Relaxed structures: SnPtTe4

One point defect at a time was put into SnPtTe4: Pt-on-Sn antisite; Te-on-Pt antisite. The perfect cell has 24 atoms. Its lattice was held, and the atoms relaxed.

SnPtTe4 (P2/m), relaxed in rev-vdW-DF2 (VASP):
{"group": "P2/m", "cell": {"a": 5.514, "b": 4.164, "c": 7.295, "beta": 90.74}, "sites": [["Pt", "1f", 0, 0.5, 0.5], ["Sn", "1a", 0, 0, 0], ["Te", "2m", 0.2654, 0, 0.3598], ["Te", "2n", 0.2963, 0.5, 0.8055]]}

A neutral Pt-on-Sn antisite in SnPtTe4 (P2/m), 24-atom cell, relaxed in rev-vdW-DF2 (VASP):
{"group": "C2/m", "cell": {"a": 11.028, "b": 16.655, "c": 9.087, "beta": 126.61}, "sites": [["Pt", "2a", 0, 0, 0], ["Pt", "8j", 0.2452, 0.1247, 0.4954], ["Sn", "2b", 0, 0.5, 0], ["Sn", "4g", 0, 0.2507, 0], ["Te", "4i", 0.0401, 0, 0.3315], ["Te", "4i", 0.0539, 0.5, 0.3648], ["Te", "8j", 0.0464, 0.2524, 0.3581], ["Te", "8j", 0.2227, 0.1147, 0.1782], ["Te", "8j", 0.2464, 0.3746, 0.1961]]}

A neutral Te-on-Pt antisite in SnPtTe4 (P2/m), 24-atom cell, relaxed in rev-vdW-DF2 (VASP):
{"group": "C2/m", "cell": {"a": 11.028, "b": 16.655, "c": 9.087, "beta": 126.61}, "sites": [["Pt", "2c", 0, 0, 0.5], ["Pt", "4h", 0, 0.2495, 0.5], ["Sn", "8j", 0.244, 0.1248, 0.9955], ["Te", "2d", 0, 0.5, 0.5], ["Te", "4i", 0.0003, 0.5, 0.1569], ["Te", "4i", 0.0018, 0, 0.8045], ["Te", "8j", 0.007, 0.2538, 0.8068], ["Te", "8j", 0.1999, 0.1251, 0.6379], ["Te", "8j", 0.225, 0.363, 0.6574]]}
